Relaxed structures: AlNbO4

In AlNbO4, every Al atom was replaced by Ga or Y. Each began in the structure of AlNbO4, and the atoms and the lattice relaxed within its symmetry.

AlNbO4 (P21/c), unstable to distortion according to a learned potential, relaxed in r2SCAN (VASP):
{"group": "P2_1/c", "cell": {"a": 4.805, "b": 4.869, "c": 4.828, "beta": 91.92}, "sites": [["Al", "2d", 0.5, 0, 0.5], ["Nb", "2a", 0, 0, 0], ["O", "4e", 0.1718, 0.6567, 0.8572], ["O", "4e", 0.3337, 0.1675, 0.8207]]}

GaNbO4 (P21/c), unstable to distortion according to a learned potential, relaxed in r2SCAN (VASP):
{"group": "P2_1/c", "cell": {"a": 4.923, "b": 4.948, "c": 4.904, "beta": 90.49}, "sites": [["Ga", "2d", 0.5, 0, 0.5], ["Nb", "2a", 0, 0, 0], ["O", "4e", 0.1584, 0.1564, 0.6547], ["O", "4e", 0.3359, 0.6579, 0.6583]]}

YNbO4 (P21/c), unstable to distortion according to a learned potential, relaxed in r2SCAN (VASP):
{"group": "P2_1/c", "cell": {"a": 5.836, "b": 4.97, "c": 5.786, "beta": 110.3}, "sites": [["Nb", "2a", 0, 0, 0], ["O", "4e", 0.1218, 0.2139, 0.3157], ["O", "4e", 0.3235, 0.6588, 0.6181], ["Y", "2d", 0.5, 0, 0.5]]}

GaNbO4 (P21/c), held on the lattice of AlNbO4, relaxed in r2SCAN (VASP):
{"group": "P2_1/c", "cell": {"a": 4.805, "b": 4.869, "c": 4.828, "beta": 91.91}, "sites": [["Ga", "2d", 0.5, 0, 0.5], ["Nb", "2a", 0, 0, 0], ["O", "4e", 0.161, 0.6569, 0.8518], ["O", "4e", 0.3353, 0.1598, 0.8372]]}
